Relaxed structures: LiInW2O8

Shear strain was applied to LiInW2O8 between [100] and [010]. The strain is the decrease of the right angle between them, in hundredths of a radian. Only the atoms relaxed in the strained cells.

LiInW2O8 (C2/c), relaxed in PBEsol (VASP):
{"group": "C2/c", "cell": {"a": 9.596, "b": 11.646, "c": 4.959, "beta": 91.06}, "sites": [["In", "4e", 0, 0.336, 0.75], ["Li", "4e", 0, 0.1518, 0.25], ["O", "8f", 0.1204, 0.1882, 0.5995], ["O", "8f", 0.1275, 0.3167, 0.1053], ["O", "8f", 0.1439, 0.0496, 0.058], ["O", "8f", 0.1445, 0.4479, 0.5643], ["W", "8f", 0.2424, 0.0886, 0.7479]]}

LiInW2O8 (C2/c), +1.5% shear strain between [100] and [010], relaxed in PBEsol (VASP):
{"group": "P-1", "cell": {"a": 4.959, "b": 7.489, "c": 7.601, "alpha": 101.02, "beta": 90.68, "gamma": 90.67}, "sites": [["In", "2i", 0.2529, 0.3356, 0.6635], ["Li", "2i", 0.2514, 0.846, 0.1501], ["O", "2i", 0.0582, 0.0937, 0.1939], ["O", "2i", 0.0648, 0.5918, 0.6977], ["O", "2i", 0.1009, 0.3085, 0.9322], ["O", "2i", 0.1032, 0.8107, 0.4458], ["O", "2i", 0.3927, 0.5574, 0.1891], ["O", "2i", 0.4018, 0.0678, 0.6914], ["O", "2i", 0.4366, 0.3048, 0.4071], ["O", "2i", 0.4418, 0.8067, 0.9052], ["W", "2i", 0.2474, 0.3301, 0.1523], ["W", "2i", 0.2514, 0.8447, 0.668]]}

LiInW2O8 (C2/c), +3% shear strain between [100] and [010], relaxed in PBEsol (VASP):
{"group": "P-1", "cell": {"a": 4.959, "b": 7.434, "c": 7.656, "alpha": 101.03, "beta": 90.69, "gamma": 90.66}, "sites": [["In", "2i", 0.2558, 0.3352, 0.6628], ["Li", "2i", 0.2527, 0.8441, 0.1484], ["O", "2i", 0.0586, 0.0931, 0.1942], ["O", "2i", 0.0652, 0.5912, 0.6989], ["O", "2i", 0.101, 0.8106, 0.4474], ["O", "2i", 0.1022, 0.3084, 0.9322], ["O", "2i", 0.3908, 0.559, 0.1889], ["O", "2i", 0.4031, 0.0678, 0.6914], ["O", "2i", 0.4378, 0.3062, 0.4067], ["O", "2i", 0.4416, 0.8071, 0.9048], ["W", "2i", 0.2471, 0.3291, 0.1507], ["W", "2i", 0.2507, 0.8432, 0.6671]]}

LiInW2O8 (C2/c), +4.5% shear strain between [100] and [010], relaxed in PBEsol (VASP):
{"group": "P-1", "cell": {"a": 4.959, "b": 7.378, "c": 7.712, "alpha": 101.03, "beta": 90.7, "gamma": 90.65}, "sites": [["In", "2i", 0.2588, 0.335, 0.6621], ["Li", "2i", 0.254, 0.8422, 0.1469], ["O", "2i", 0.0591, 0.0924, 0.1945], ["O", "2i", 0.0653, 0.5906, 0.7001], ["O", "2i", 0.0988, 0.8105, 0.449], ["O", "2i", 0.1036, 0.3082, 0.9323], ["O", "2i", 0.389, 0.5606, 0.1886], ["O", "2i", 0.4045, 0.0677, 0.6914], ["O", "2i", 0.439, 0.3077, 0.4063], ["O", "2i", 0.4411, 0.8074, 0.9043], ["W", "2i", 0.2469, 0.328, 0.1491], ["W", "2i", 0.2497, 0.8417, 0.6662]]}
